Relaxed structures: GaAl3P3Sb

In GaAl3P3Sb, a fraction x of the P atoms was replaced by As. Every composition used one cell of 8 atoms with 3 of these sites, and the atoms and the lattice relaxed.

GaAl3P3Sb (R3m), relaxed in optPBE-vdW (VASP):
{"group": "R3m", "cell": {"a": 8.067, "c": 9.855}, "sites": [["Al", "9b", 0.019, 0.5095, 0.4963], ["Ga", "3a", 0, 0, 0.5103], ["P", "9b", 0.1671, 0.3342, 0.5844], ["Sb", "3a", 0, 0, 0.2477]]}

GaAl3P3Sb (R3m), relaxed in r2SCAN+D3(BJ) (our DFT code):
{"group": "R3m", "cell": {"a": 7.951, "c": 9.728}, "sites": [["Al", "9b", 0.0188, 0.5094, 0.4961], ["Ga", "3a", 0, 0, 0.5107], ["P", "9b", 0.0005, 0.5003, 0.2508], ["Sb", "3a", 0, 0, 0.2486]]}

GaAl3AsP2Sb (Cm), relaxed in PBEsol (our DFT code):
{"group": "Cm", "cell": {"a": 8.032, "b": 8.035, "c": 5.69, "beta": 90.06}, "sites": [["Al", "2a", 0.0088, 0, 0.4789], ["Al", "4b", 0.2493, 0.2403, 0.0181], ["As", "2a", 0.2488, 0, 0.7486], ["Ga", "2a", 0.4933, 0, 0.4858], ["P", "4b", 0.4993, 0.2488, 0.2497], ["Sb", "2a", 0.252, 0.5, 0.751]]}

GaAl3AsP2Sb (Cm), relaxed in r2SCAN (our DFT code):
{"group": "Cm", "cell": {"a": 8.048, "b": 8.053, "c": 5.702, "beta": 90.06}, "sites": [["Al", "2a", 0.4912, 0.5, 0.5199], ["Al", "4b", 0.2506, 0.2595, 0.9823], ["As", "2a", 0.2512, 0.5, 0.2508], ["Ga", "2a", 0.0069, 0.5, 0.5143], ["P", "4b", 0.0006, 0.2506, 0.7506], ["Sb", "2a", 0.2484, 0, 0.2491]]}

GaAl3AsP2Sb (Cm), relaxed in LDA (GPAW):
{"group": "Cm", "cell": {"a": 7.976, "b": 7.986, "c": 5.652, "beta": 90.09}, "sites": [["Al", "2a", 0.0085, 0, 0.4791], ["Al", "4b", 0.2493, 0.2406, 0.0176], ["As", "2a", 0.2484, 0, 0.7491], ["Ga", "2a", 0.4937, 0, 0.4872], ["P", "4b", 0.4994, 0.2495, 0.2491], ["Sb", "2a", 0.2522, 0.5, 0.7512]]}

GaAl3AsP2Sb (Cm), relaxed in optPBE-vdW (VASP):
{"group": "Cm", "cell": {"a": 8.131, "b": 8.144, "c": 5.768, "beta": 90.12}, "sites": [["Al", "2a", 0.0085, 0, 0.4787], ["Al", "4b", 0.2494, 0.2408, 0.0184], ["As", "2a", 0.2478, 0, 0.7503], ["Ga", "2a", 0.4932, 0, 0.4859], ["P", "4b", 0.4996, 0.2503, 0.2485], ["Sb", "2a", 0.2524, 0.5, 0.7514]]}

GaAl3AsP2Sb (Cm), relaxed in r2SCAN+D3(BJ) (our DFT code):
{"group": "Cm", "cell": {"a": 8.014, "b": 8.017, "c": 5.677, "beta": 90.06}, "sites": [["Al", "2a", 0.4911, 0.5, 0.5202], ["Al", "4b", 0.2506, 0.2596, 0.9821], ["As", "2a", 0.2512, 0.5, 0.251], ["Ga", "2a", 0.007, 0.5, 0.5144], ["P", "4b", 0.0006, 0.2507, 0.7505], ["Sb", "2a", 0.2483, 0, 0.2491]]}

GaAl3As2PSb (Cm), relaxed in HSE06 (our DFT code):
{"group": "Cm", "cell": {"a": 8.131, "b": 8.137, "c": 5.746, "beta": 90.04}, "sites": [["Al", "2a", 0.4865, 0.5, 0.5048], ["Al", "4b", 0.2509, 0.2643, 0.9958], ["As", "4b", 0.0009, 0.2496, 0.7506], ["Ga", "2a", 0.0108, 0.5, 0.5032], ["P", "2a", 0.2501, 0.5, 0.2509], ["Sb", "2a", 0.2489, 0, 0.2482]]}

GaAl3As2PSb (Cm), relaxed in PBEsol (our DFT code):
{"group": "Cm", "cell": {"a": 8.113, "b": 8.12, "c": 5.734, "beta": 90.03}, "sites": [["Al", "2a", 0.4862, 0.5, 0.5052], ["Al", "4b", 0.2512, 0.2649, 0.9957], ["As", "4b", 0.0013, 0.2501, 0.7503], ["Ga", "2a", 0.0104, 0.5, 0.503], ["P", "2a", 0.2495, 0.5, 0.2519], ["Sb", "2a", 0.2488, 0, 0.2478]]}

GaAl3As2PSb (Cm), relaxed in LDA (GPAW):
{"group": "Cm", "cell": {"a": 8.056, "b": 8.064, "c": 5.694, "beta": 90.07}, "sites": [["Al", "2a", 0.4866, 0.5, 0.505], ["Al", "4b", 0.2513, 0.2646, 0.9958], ["As", "4b", 0.0013, 0.2497, 0.7507], ["Ga", "2a", 0.0095, 0.5, 0.503], ["P", "2a", 0.25, 0.5, 0.2513], ["Sb", "2a", 0.2487, 0, 0.2477]]}

GaAl3As2PSb (Cm), relaxed in optPBE-vdW (VASP):
{"group": "Cm", "cell": {"a": 8.227, "b": 8.238, "c": 5.814, "beta": 90.11}, "sites": [["Al", "2a", 0.4862, 0.5, 0.5044], ["Al", "4b", 0.2512, 0.2648, 0.9963], ["As", "4b", 0.001, 0.2488, 0.7513], ["Ga", "2a", 0.0104, 0.5, 0.5028], ["P", "2a", 0.2507, 0.5, 0.2502], ["Sb", "2a", 0.2482, 0, 0.2473]]}

GaAl3As2PSb (Cm), relaxed in r2SCAN+D3(BJ) (our DFT code):
{"group": "Cm", "cell": {"a": 8.092, "b": 8.099, "c": 5.719, "beta": 90.04}, "sites": [["Al", "2a", 0.4863, 0.5, 0.5054], ["Al", "4b", 0.251, 0.2645, 0.9954], ["As", "4b", 0.0011, 0.2498, 0.7505], ["Ga", "2a", 0.0107, 0.5, 0.5032], ["P", "2a", 0.2499, 0.5, 0.2513], ["Sb", "2a", 0.249, 0, 0.2482]]}

GaAl3As3Sb (R3m), relaxed in HSE06 (our DFT code):
{"group": "R3m", "cell": {"a": 8.211, "c": 10.048}, "sites": [["Al", "9b", 0.0128, 0.5064, 0.4974], ["As", "9b", 0.1667, 0.3333, 0.584], ["Ga", "3a", 0, 0, 0.507], ["Sb", "3a", 0, 0, 0.2488]]}

GaAl3As3Sb (R3m), relaxed in optPBE-vdW (VASP):
{"group": "R3m", "cell": {"a": 8.321, "c": 10.171}, "sites": [["Al", "9b", 0.0129, 0.5065, 0.4976], ["As", "9b", 0.1671, 0.3342, 0.5842], ["Ga", "3a", 0, 0, 0.5065], ["Sb", "3a", 0, 0, 0.2481]]}

GaAl3As3Sb (R3m), relaxed in r2SCAN+D3(BJ) (our DFT code):
{"group": "R3m", "cell": {"a": 8.169, "c": 9.997}, "sites": [["Al", "9b", 0.0133, 0.5066, 0.4974], ["As", "9b", 0.0003, 0.5001, 0.2507], ["Ga", "3a", 0, 0, 0.507], ["Sb", "3a", 0, 0, 0.2488]]}
